Monoclinic In3Al3P2Sb4 from first principles

This crystal was built from In3Al3As2Sb4 (Cm; itself made from InAlSb2 by substitution) by replacing As by P.

VASP relaxed the cell in PBE, with PBE PAW potentials (Al, P, In_d, Sb), a 450 eV cutoff, Gaussian smearing of 0.02 eV. That geometry also served for the hybrid HSEsol (VASP). A copy was also relaxed with the machine-learned potential PET-OMat-S.

Computing times, on virtual CPUs of a shared server
Method | k-points | One run
PBE (VASP) | 5×3×5 | 4.6 min on 2 CPUs
r2SCAN (VASP) | 5×3×5 | 6 min on 8 CPUs
HSEsol (VASP) | 3×2×3 | 5.6 min on 16 CPUs
PET-OMat-S | n/a | under 1 s on 1 CPU
One run is the wall time to compute the 12-atom cell from scratch, at fixed geometry with those k-points, plus any analysis of its bands, orbitals and charges, which differs between methods.

The formation energy's elemental references include orthorhombic P.

data_In3Al3P2Sb4
_symmetry_space_group_name_H-M 'Cm'
_symmetry_Int_Tables_number 8
_cell_length_a 19.046
_cell_length_b 4.372
_cell_length_c 8.81
_cell_angle_alpha 90
_cell_angle_beta 104.03
_cell_angle_gamma 90
loop_
_atom_site_label
_atom_site_fract_x
_atom_site_fract_y
_atom_site_fract_z
Al1 0.3392 0 0.6529
Al2 0.6777 0 0.3442
Al3 0.9912 0 0.9738
P1 0.9107 0 0.7044
P2 0.2491 0 0.3933
In1 0.6681 0 0.8364
In2 0.9955 0 0.5113
In3 0.3258 0 0.186
Sb1 0.9167 0 0.1999
Sb2 0.5795 0 0.0493
Sb3 0.2595 0 0.866
Sb4 0.5872 0 0.5324

Band gap (eV): PBE gives 0.00, HSEsol gives 0.24
Formation energy (eV/atom): PBE gives −0.137, PET-OMat-S gives −0.137
Volume per atom (Å³): PBE gives 29.66, PET-OMat-S gives 29.65
Bulk modulus (GPa): PET-OMat-S gives 47

It has no band gap in PBE.

At 0 K, PET-OMat-S finds a vibration that is very soft or unstable.